Relaxed structures: SrBi2TiO6

In SrBi2TiO6, every Ti atom was replaced by Nb or Pb. Each began in the structure of SrBi2TiO6, and the atoms and the lattice relaxed within its symmetry.

SrBi2TiO6 (R3), relaxed in SCAN (VASP):
{"group": "R3", "cell": {"a": 5.895, "c": 14.735}, "sites": [["Bi", "3a", 0, 0, 0.2239], ["Bi", "3a", 0, 0, 0.7216], ["O", "9b", 0.08, 0.6734, 0.2772], ["O", "9b", 0.0812, 0.3501, 0.1186], ["Sr", "3a", 0, 0, 0.998], ["Ti", "3a", 0, 0, 0.5091]]}

SrBi2TiO6 (R3), relaxed in LDA+U (SIESTA):
{"group": "R3", "cell": {"a": 5.856, "c": 14.536}, "sites": [["Bi", "3a", 0, 0, 0.2263], ["Bi", "3a", 0, 0, 0.728], ["O", "9b", 0.0022, 0.7443, 0.6083], ["O", "9b", 0.0748, 0.3489, 0.1168], ["Sr", "3a", 0, 0, 0.9991], ["Ti", "3a", 0, 0, 0.5112]]}

SrBi2NbO6 (R3), unstable to distortion according to a learned potential, relaxed in PBEsol (VASP):
{"group": "R3", "cell": {"a": 6.134, "c": 13.808}, "sites": [["Bi", "3a", 0, 0, 0.2747], ["Bi", "3a", 0, 0, 0.7362], ["Nb", "3a", 0, 0, 0.5034], ["O", "9b", 0.0292, 0.4033, 0.2244], ["O", "9b", 0.0834, 0.6734, 0.0598], ["Sr", "3a", 0, 0, 0.9932]]}

SrBi2NbO6 (R3), unstable to distortion according to a learned potential, relaxed in SCAN (VASP):
{"group": "R3", "cell": {"a": 6.163, "c": 13.938}, "sites": [["Bi", "3a", 0, 0, 0.2759], ["Bi", "3a", 0, 0, 0.7364], ["Nb", "3a", 0, 0, 0.5041], ["O", "9b", 0.0272, 0.4009, 0.2244], ["O", "9b", 0.082, 0.6711, 0.059], ["Sr", "3a", 0, 0, 0.9937]]}

SrBi2PbO6 (R3), relaxed in PBEsol (VASP):
{"group": "R3", "cell": {"a": 6.056, "c": 15.234}, "sites": [["Bi", "3a", 0, 0, 0.2802], ["Bi", "3a", 0, 0, 0.7803], ["O", "9b", 0.0115, 0.7417, 0.3858], ["O", "9b", 0.062, 0.3541, 0.5491], ["Pb", "3a", 0, 0, 0.4914], ["Sr", "3a", 0, 0, 0.0035]]}

SrBi2PbO6 (R3), relaxed in SCAN (VASP):
{"group": "R3", "cell": {"a": 6.081, "c": 15.18}, "sites": [["Bi", "3a", 0, 0, 0.2195], ["Bi", "3a", 0, 0, 0.7196], ["O", "9b", 0.0223, 0.3973, 0.7846], ["O", "9b", 0.077, 0.6783, 0.2811], ["Pb", "3a", 0, 0, 0.5087], ["Sr", "3a", 0, 0, 0.9952]]}

SrBi2PbO6 (R3), relaxed in LDA+U (SIESTA):
{"group": "R3", "cell": {"a": 6.036, "c": 15.137}, "sites": [["Bi", "3a", 0, 0, 0.2224], ["Bi", "3a", 0, 0, 0.7235], ["O", "9b", 0.0223, 0.3933, 0.7827], ["O", "9b", 0.0719, 0.6761, 0.2804], ["Pb", "3a", 0, 0, 0.508], ["Sr", "3a", 0, 0, 0.9969]]}

SrBi2PbO6 (R3), held on the lattice of SrBi2TiO6, relaxed in r2SCAN (VASP):
{"group": "R3", "cell": {"a": 5.912, "c": 14.786}, "sites": [["Bi", "3a", 0, 0, 0.2738], ["Bi", "3a", 0, 0, 0.7767], ["O", "9b", 0.0158, 0.7451, 0.3846], ["O", "9b", 0.0641, 0.3536, 0.552], ["Pb", "3a", 0, 0, 0.4926], ["Sr", "3a", 0, 0, 0.0072]]}

SrBi2PbO6 (R3), held on the lattice of SrBi2TiO6, relaxed in PBEsol (VASP):
{"group": "R3", "cell": {"a": 5.875, "c": 14.733}, "sites": [["Bi", "3a", 0, 0, 0.2236], ["Bi", "3a", 0, 0, 0.7275], ["O", "9b", 0.0209, 0.396, 0.7806], ["O", "9b", 0.0768, 0.6823, 0.282], ["Pb", "3a", 0, 0, 0.5077], ["Sr", "3a", 0, 0, 0.9932]]}

SrBi2PbO6 (R3), held on the lattice of SrBi2TiO6, relaxed in SCAN (VASP):
{"group": "R3", "cell": {"a": 5.895, "c": 14.732}, "sites": [["Bi", "3a", 0, 0, 0.2729], ["Bi", "3a", 0, 0, 0.7766], ["O", "9b", 0.0165, 0.745, 0.3845], ["O", "9b", 0.0628, 0.3557, 0.5524], ["Pb", "3a", 0, 0, 0.4921], ["Sr", "3a", 0, 0, 0.0078]]}
